Relaxed structures: Sn2SSe

Hydrostatic pressure was applied to Sn2SSe. The atoms and the lattice relaxed at each pressure.

Sn2SSe (Amm2), at 0.5 GPa, relaxed in rVV10:
{"group": "Amm2", "cell": {"a": 4.253, "b": 4.229, "c": 11.776}, "sites": [["S", "2a", 0, 0, 0.353], ["Se", "2b", 0.5, 0, 0.641], ["Sn", "2a", 0, 0, 0.1303], ["Sn", "2b", 0.5, 0, 0.8756]]}

Sn2SSe (Amm2), at 1 GPa, relaxed in rVV10:
{"group": "Amm2", "cell": {"a": 4.239, "b": 4.216, "c": 11.698}, "sites": [["S", "2a", 0, 0, 0.3535], ["Se", "2b", 0.5, 0, 0.6405], ["Sn", "2a", 0, 0, 0.1294], ["Sn", "2b", 0.5, 0, 0.8765]]}

Sn2SSe (Amm2), at 2 GPa, relaxed in rVV10:
{"group": "Amm2", "cell": {"a": 4.213, "b": 4.191, "c": 11.566}, "sites": [["S", "2a", 0, 0, 0.3542], ["Se", "2b", 0.5, 0, 0.6397], ["Sn", "2a", 0, 0, 0.128], ["Sn", "2b", 0.5, 0, 0.8781]]}
